Relaxed structures: Sc5Co4Pb

In Sc5Co4Pb, every Pb atom was replaced by Si, In or Sb. Each began in the structure of Sc5Co4Pb, and the atoms and the lattice relaxed within its symmetry.

Sc5Co4Si (P4/mmm), spin-polarized, relaxed in r2SCAN:
{"group": "P4/mmm", "cell": {"a": 3.187, "c": 15.773}, "sites": [["Co", "2h", 0.5, 0.5, 0.0998], ["Co", "2h", 0.5, 0.5, 0.3028], ["Sc", "1a", 0, 0, 0], ["Sc", "2g", 0, 0, 0.1973], ["Sc", "2g", 0, 0, 0.3932], ["Si", "1d", 0.5, 0.5, 0.5]]}

Sc5Co4Si (P4/mmm), spin-polarized, relaxed in HSE06:
{"group": "P4/mmm", "cell": {"a": 3.24, "c": 15.968}, "sites": [["Co", "2h", 0.5, 0.5, 0.1007], ["Co", "2h", 0.5, 0.5, 0.3053], ["Sc", "1a", 0, 0, 0], ["Sc", "2g", 0, 0, 0.1998], ["Sc", "2g", 0, 0, 0.3957], ["Si", "1d", 0.5, 0.5, 0.5]]}

Sc5Co4Sb (P4/mmm), spin-polarized, relaxed in PBEsol:
{"group": "P4/mmm", "cell": {"a": 3.077, "c": 17.083}, "sites": [["Co", "2h", 0.5, 0.5, 0.0904], ["Co", "2h", 0.5, 0.5, 0.2735], ["Sb", "1d", 0.5, 0.5, 0.5], ["Sc", "1a", 0, 0, 0], ["Sc", "2g", 0, 0, 0.1809], ["Sc", "2g", 0, 0, 0.3616]]}

Sc5Co4Sb (P4/mmm), spin-polarized, relaxed in r2SCAN (doubtful):
{"group": "P4/mmm", "cell": {"a": 3.189, "c": 16.898}, "sites": [["Co", "2h", 0.5, 0.5, 0.0924], ["Co", "2h", 0.5, 0.5, 0.2793], ["Sb", "1d", 0.5, 0.5, 0.5], ["Sc", "1a", 0, 0, 0], ["Sc", "2g", 0, 0, 0.1833], ["Sc", "2g", 0, 0, 0.3661]]}

Sc5Co4Sb (P4/mmm), spin-polarized, relaxed in HSE06 (doubtful):
{"group": "P4/mmm", "cell": {"a": 3.32, "c": 16.234}, "sites": [["Co", "2h", 0.5, 0.5, 0.0979], ["Co", "2h", 0.5, 0.5, 0.2961], ["Sb", "1d", 0.5, 0.5, 0.5], ["Sc", "1a", 0, 0, 0], ["Sc", "2g", 0, 0, 0.1937], ["Sc", "2g", 0, 0, 0.384]]}
